Relaxed structures: PdNb2S6

In PdNb2S6, every S atom was replaced by Se or Te. Each began in the structure of PdNb2S6, and the atoms and the lattice relaxed within its symmetry.

PdNb2S6 (C2/m), relaxed in vdW-DF3-opt2 (Quantum ESPRESSO):
{"group": "C2/m", "cell": {"a": 11.792, "b": 3.253, "c": 9.926, "beta": 115.57}, "sites": [["Nb", "4i", 0.183, 0.5, 0.2908], ["Pd", "2a", 0, 0, 0], ["S", "4i", 0.009, 0, 0.2417], ["S", "4i", 0.1586, 0.5, 0.5397], ["S", "4i", 0.2203, 0, 0.1259]]}

PdNb2Se6 (C2/m), relaxed in optB88-vdW (CP2K):
{"group": "C2/m", "cell": {"a": 12.808, "b": 3.416, "c": 10.653, "beta": 116.9}, "sites": [["Nb", "4i", 0.1786, 0.5, 0.2886], ["Pd", "2a", 0, 0, 0], ["Se", "4i", 0.0059, 0, 0.2385], ["Se", "4i", 0.1593, 0.5, 0.5391], ["Se", "4i", 0.2187, 0, 0.1268]]}

PdNb2Te6 (C2/m), relaxed in vdW-DF3-opt2 (Quantum ESPRESSO):
{"group": "C2/m", "cell": {"a": 13.664, "b": 3.551, "c": 11.23, "beta": 117.31}, "sites": [["Nb", "4i", 0.1693, 0.5, 0.2815], ["Pd", "2a", 0, 0, 0], ["Te", "4i", 0.0046, 0, 0.7646], ["Te", "4i", 0.1618, 0.5, 0.5412], ["Te", "4i", 0.2184, 0, 0.1219]]}

PdNb2Te6 (C2/m), relaxed in optB88-vdW (CP2K):
{"group": "C2/m", "cell": {"a": 13.965, "b": 3.631, "c": 11.517, "beta": 117.51}, "sites": [["Nb", "4i", 0.1724, 0.5, 0.2843], ["Pd", "2a", 0, 0, 0], ["Te", "4i", 0.0005, 0, 0.766], ["Te", "4i", 0.1614, 0.5, 0.5404], ["Te", "4i", 0.2163, 0, 0.1242]]}

PdNb2Se6 (C2/m), held on the lattice of PdNb2S6, relaxed in r2SCAN+rVV10 (our DFT code):
{"group": "C2/m", "cell": {"a": 11.882, "b": 3.28, "c": 9.974, "beta": 115.78}, "sites": [["Nb", "4i", 0.1778, 0.5, 0.2858], ["Pd", "2a", 0, 0, 0], ["Se", "4i", 0.0023, 0, 0.7573], ["Se", "4i", 0.1519, 0.5, 0.5396], ["Se", "4i", 0.2257, 0, 0.1199]]}

PdNb2Se6 (C2/m), held on the lattice of PdNb2S6, relaxed in rVV10 (our DFT code):
{"group": "C2/m", "cell": {"a": 11.926, "b": 3.309, "c": 10.092, "beta": 115.55}, "sites": [["Nb", "4i", 0.1769, 0.5, 0.2852], ["Pd", "2a", 0, 0, 0], ["Se", "4i", 0.0044, 0, 0.7566], ["Se", "4i", 0.1504, 0.5, 0.5398], ["Se", "4i", 0.2283, 0, 0.1207]]}

PdNb2Se6 (C2/m), held on the lattice of PdNb2S6, relaxed in optB88-vdW (CP2K):
{"group": "C2/m", "cell": {"a": 11.935, "b": 3.293, "c": 10.065, "beta": 115.7}, "sites": [["Nb", "4i", 0.1766, 0.5, 0.2851], ["Pd", "2a", 0, 0, 0], ["Se", "4i", 0.0044, 0, 0.7564], ["Se", "4i", 0.1506, 0.5, 0.5398], ["Se", "4i", 0.2282, 0, 0.1207]]}
